Relaxed structures: AgSbTe2

Films of AgSbTe2 with (11-20) faces were cut to different thicknesses. Each has the bulk's composition, and bare surfaces. The in-plane lattice was held at the bulk's, and all atoms relaxed.

AgSbTe2 (R-3m), relaxed in PBE (VASP):
{"group": "R-3m", "cell": {"a": 4.358, "c": 20.876}, "sites": [["Ag", "3b", 0, 0, 0.5], ["Sb", "3a", 0, 0, 0], ["Te", "6c", 0, 0, 0.2457]]}

AgSbTe2 (R-3m), relaxed in revPBE+D3(BJ) (CP2K):
{"group": "R-3m", "cell": {"a": 4.272, "c": 20.407}, "sites": [["Ag", "3b", 0, 0, 0.5], ["Sb", "3a", 0, 0, 0], ["Te", "6c", 0, 0, 0.2449]]}

The (11-20) surface of AgSbTe2 (R-3m), 4.4 Å film, relaxed in PBE (VASP):
8
Lattice="7.4007 0.0009 0 -2.5673 7.0985 0 0 0 15.1793" pbc="T T F"
Te 1.156 1.524 6.422
Te 3.678 5.576 6.422
Sb -1.284 3.549 6.708
Ag 3.7 0 7.464
Ag 2.417 3.55 7.716
Sb 0 0 8.472
Te 4.962 2.026 8.758
Te -0.128 5.073 8.758

The (11-20) surface of AgSbTe2 (R-3m), 4.4 Å film, relaxed in revPBE+D3(BJ) (CP2K):
8
Lattice="7.2353 -0.0056 0 -2.5161 6.957 0 0 0 15.1793" pbc="T T F"
Te 1.181 1.524 6.283
Te 3.538 5.427 6.283
Sb -1.258 3.478 6.855
Ag 3.618 -0.003 7.295
Ag 2.36 3.476 7.884
Sb 0 0 8.324
Te 4.796 1.948 8.897
Te -0.077 5.003 8.897

The (11-20) surface of AgSbTe2 (R-3m), 6.5 Å film, relaxed in PBE (VASP):
12
Lattice="7.4007 0.0009 0 -2.5673 7.0985 0 0 0 17.3586" pbc="T T F"
Te 1.423 1.781 6.604
Sb -1.284 3.549 6.55
Te 3.41 5.318 6.604
Ag 3.7 0 6.733
Sb 0 0 8.679
Te 4.982 1.877 8.679
Ag 2.417 3.55 8.679
Te -0.148 5.222 8.679
Ag 3.7 0 10.625
Te 1.423 1.781 10.755
Sb -1.284 3.549 10.808
Te 3.41 5.318 10.755

The (11-20) surface of AgSbTe2 (R-3m), 6.5 Å film, relaxed in revPBE+D3(BJ) (CP2K):
12
Lattice="7.2353 -0.0056 0 -2.5161 6.957 0 0 0 17.3586" pbc="T T F"
Sb -1.258 3.478 6.521
Te 1.367 1.74 6.579
Te 3.352 5.212 6.579
Ag 3.618 -0.003 6.683
Sb 0 0 8.679
Te 4.836 1.836 8.679
Ag 2.36 3.476 8.679
Te -0.117 5.116 8.679
Ag 3.618 -0.003 10.675
Te 1.367 1.74 10.78
Sb -1.258 3.478 10.838
Te 3.352 5.212 10.78

The (11-20) surface of AgSbTe2 (R-3m), 8.7 Å film, relaxed in PBE (VASP):
16
Lattice="7.4007 0.0009 0 -2.5673 7.0985 0 0 0 19.5379" pbc="T T F"
Te 1.172 1.544 6.21
Te 3.661 5.556 6.21
Sb -1.284 3.549 6.661
Ag 3.7 0 6.845
Ag 2.417 3.55 7.555
Sb 0 0 8.337
Te 4.875 1.875 8.576
Te -0.041 5.225 8.576
Te 1.242 1.675 10.962
Te 3.591 5.424 10.962
Sb -1.284 3.549 11.201
Ag 3.7 0 11.983
Ag 2.417 3.55 12.693
Sb 0 0 12.877
Te 4.945 2.007 13.328
Te -0.111 5.093 13.328
